Crystal record: Au5Zn2 (C2/c)

The starting structure is a calculated one from the Alexandria database (agm003288458).

Method
Our DFT code relaxed the cell in r2SCAN, with our DFT code's soft PAW datasets, plane waves to 500 eV, Gaussian smearing of 0.1 eV. That geometry also served for the hybrid HSE06 (our DFT code). A copy was also relaxed with PBEsol (our DFT code) and the machine-learned potential SevenNet-0.

Computing times, on virtual CPUs of a shared AMD EPYC server
Method | k-points | One run
r2SCAN (our DFT code) | 7×7×5 | 3.9 min on 2 CPUs
r2SCAN (VASP) | 7×7×5 | not given
PBEsol (our DFT code) | 7×7×5 | 2.3 min on 1 CPU
r2SCAN+D3(BJ)-ATM (our DFT code) | 7×7×5 | 4.3 min on 4 CPUs
HSE06 (our DFT code) | 7×7×5 | 4 min on 16 CPUs
HSE12 (our DFT code) | 7×7×5 | 4 min on 16 CPUs
SevenNet-0 | n/a | under 1 s on 1 CPU
One run is the wall time to compute the 14-atom cell from scratch, at fixed geometry with those k-points, plus any analysis of its bands, orbitals and charges, which differs between methods.

HSE06 tends to make a metal's bands too wide and its moments too large, so a GGA is often nearer to measurement. The density of states is a broadened average over interpolated bands, and can be 20% or more from the value at the Fermi level itself.

Structure
data_Au5Zn2
_symmetry_space_group_name_H-M 'C2/c'
_symmetry_Int_Tables_number 15
_cell_length_a 12.874
_cell_length_b 4.91
_cell_length_c 7.371
_cell_angle_alpha 90
_cell_angle_beta 94.18
_cell_angle_gamma 90
loop_
_atom_site_label
_atom_site_fract_x
_atom_site_fract_y
_atom_site_fract_z
Zn1 0.0823 0.6821 0.097
Au1 0 0.2316 0.25
Au2 0.3766 0.3219 0.0506
Au3 0.2182 0.3416 0.3188

Properties
Property | Method and value
Formation energy (eV/atom) | r2SCAN gives −0.145, PBEsol gives −0.148, SevenNet-0 gives −0.167
Volume per atom (Å³) | r2SCAN gives 16.60, PBEsol gives 16.14, SevenNet-0 gives 17.29
Bulk modulus (GPa) | PBEsol gives 153, SevenNet-0 gives 108
Density of states within 0.4 eV of E_F (states/eV per atom) | r2SCAN gives 0.25, HSE06 gives 0.21, PBEsol gives 0.26
Shear modulus (GPa) | PBEsol gives 21, SevenNet-0 gives 9
Debye temperature from elasticity (K) | PBEsol gives 151, SevenNet-0 gives 103
Highest phonon at Γ (cm⁻¹) | PBEsol gives 174, SevenNet-0 gives 159

It has no band gap in r2SCAN. It has none in HSE06 or HSE12 either.

Stability
At 0 K, PBEsol finds no imaginary vibration at the zone centre.